Relaxed structures: MoO3

Sheets with different numbers of (100) layers were taken from layered MoO3, stacked as in the bulk. Each sheet stands free in vacuum, and its atoms and in-plane lattice relaxed.

MoO3 (Pnma), relaxed in optB88-vdW (CP2K):
{"group": "Pnma", "cell": {"a": 14.023, "b": 3.704, "c": 3.944}, "sites": [["Mo", "4c", 0.1041, 0.25, 0.0773], ["O", "4c", 0.065, 0.75, 0.9986], ["O", "4c", 0.0885, 0.25, 0.5207], ["O", "4c", 0.2241, 0.25, 0.0335]]}

A sheet of MoO3 (Pnma), 1 layer, relaxed in optB88-vdW (CP2K):
8
Lattice="3.6914 0 0 0 3.9018 0 0 0 19.268" pbc="T T F"
O 0.923 0.132 6.466
Mo 0.923 0.273 8.149
O 0.923 2.027 8.404
O 2.769 3.879 8.699
O 0.923 0.023 10.569
O 2.769 1.875 10.864
Mo 2.769 3.628 11.119
O 2.769 3.769 12.802

A sheet of MoO3 (Pnma), 2 layers, relaxed in optB88-vdW (CP2K):
16
Lattice="3.6961 0 0 0 3.9184 0 0 0 26.3381" pbc="T T F"
O 0.924 0.135 6.451
Mo 0.924 0.287 8.133
O 0.924 2.04 8.371
O 2.772 3.906 8.685
O 0.924 0.015 10.544
O 2.772 1.88 10.846
Mo 2.772 3.63 11.09
O 2.772 3.781 12.774
O 0.924 1.822 13.564
Mo 0.924 1.67 15.248
O 0.924 3.839 15.492
O 2.772 1.974 15.794
O 0.924 1.946 17.653
O 2.772 0.081 17.967
Mo 2.772 2.247 18.205
O 2.772 2.095 19.887
